Relaxed structures: HfSiC2

In HfSiC2, every Hf atom was replaced by Zr, Nb or Ta. Each began in the structure of HfSiC2, and the atoms and the lattice relaxed within its symmetry.

NbSiC2 (P3m1), relaxed in PBE:
{"group": "P3m1", "cell": {"a": 3.234, "c": 16.432}, "sites": [["C", "1a", 0, 0, 0.3981], ["C", "1a", 0, 0, 0.8536], ["C", "1b", "1/3", "2/3", 0.035], ["C", "1b", "1/3", "2/3", 0.7018], ["C", "1c", "2/3", "1/3", 0.2185], ["C", "1c", "2/3", "1/3", 0.549], ["Nb", "1a", 0, 0, 0.9862], ["Nb", "1b", "1/3", "2/3", 0.1638], ["Nb", "1c", "2/3", "1/3", 0.3425], ["Si", "1a", 0, 0, 0.5127], ["Si", "1b", "1/3", "2/3", 0.819], ["Si", "1c", "2/3", "1/3", 0.666]]}

TaSiC2 (P3m1), relaxed in PBE:
{"group": "P3m1", "cell": {"a": 3.24, "c": 16.379}, "sites": [["C", "1a", 0, 0, 0.3973], ["C", "1a", 0, 0, 0.8547], ["C", "1b", "1/3", "2/3", 0.0351], ["C", "1b", "1/3", "2/3", 0.7021], ["C", "1c", "2/3", "1/3", 0.2171], ["C", "1c", "2/3", "1/3", 0.5488], ["Si", "1a", 0, 0, 0.5124], ["Si", "1b", "1/3", "2/3", 0.8196], ["Si", "1c", "2/3", "1/3", 0.6662], ["Ta", "1a", 0, 0, 0.9871], ["Ta", "1b", "1/3", "2/3", 0.1638], ["Ta", "1c", "2/3", "1/3", 0.342]]}
